Relaxed structures: Ni2CuSn

Biaxial strain was applied to Ni2CuSn in the (001) plane. Positive strain is tensile. Indices refer to the conventional cell of the ordered crystal (Ama2). On the hexagonal axes of the simpler crystal in which Ni and Cu aren't told apart, (001) is of the type {11-20}. The atoms and the rest of the lattice relaxed, so that the only stress is the imposed one.

Ni2CuSn (Ama2), -0.5% biaxial strain in the (001) plane, relaxed in PBEsol (VASP):
{"group": "Ama2", "cell": {"a": 4.215, "b": 9.176, "c": 5.28}, "sites": [["Cu", "4b", 0.25, 0.0755, 0.7675], ["Ni", "4b", 0.25, 0.0791, 0.2424], ["Ni", "4b", 0.25, 0.3362, 0.4969], ["Sn", "4b", 0.25, 0.3311, 0.9931]]}

Ni2CuSn (Ama2), +0.5% biaxial strain in the (001) plane, relaxed in PBEsol (VASP):
{"group": "Ama2", "cell": {"a": 4.258, "b": 9.268, "c": 5.225}, "sites": [["Cu", "4b", 0.25, 0.0746, 0.7664], ["Ni", "4b", 0.25, 0.0784, 0.2442], ["Ni", "4b", 0.25, 0.336, 0.4964], ["Sn", "4b", 0.25, 0.3298, 0.9931]]}

Ni2CuSn (Ama2), +1% biaxial strain in the (001) plane, relaxed in PBEsol (VASP):
{"group": "Ama2", "cell": {"a": 4.279, "b": 9.315, "c": 5.201}, "sites": [["Cu", "4b", 0.25, 0.0742, 0.7659], ["Ni", "4b", 0.25, 0.0781, 0.245], ["Ni", "4b", 0.25, 0.336, 0.4961], ["Sn", "4b", 0.25, 0.3293, 0.993]]}

Ni2CuSn (Ama2), +1% biaxial strain in the (001) plane, other dimensions held, relaxed in PBEsol (VASP):
{"group": "Ama2", "cell": {"a": 4.279, "b": 9.315, "c": 5.252}, "sites": [["Cu", "4b", 0.25, 0.0744, 0.767], ["Ni", "4b", 0.25, 0.0784, 0.2441], ["Ni", "4b", 0.25, 0.336, 0.4962], ["Sn", "4b", 0.25, 0.3298, 0.9928]]}
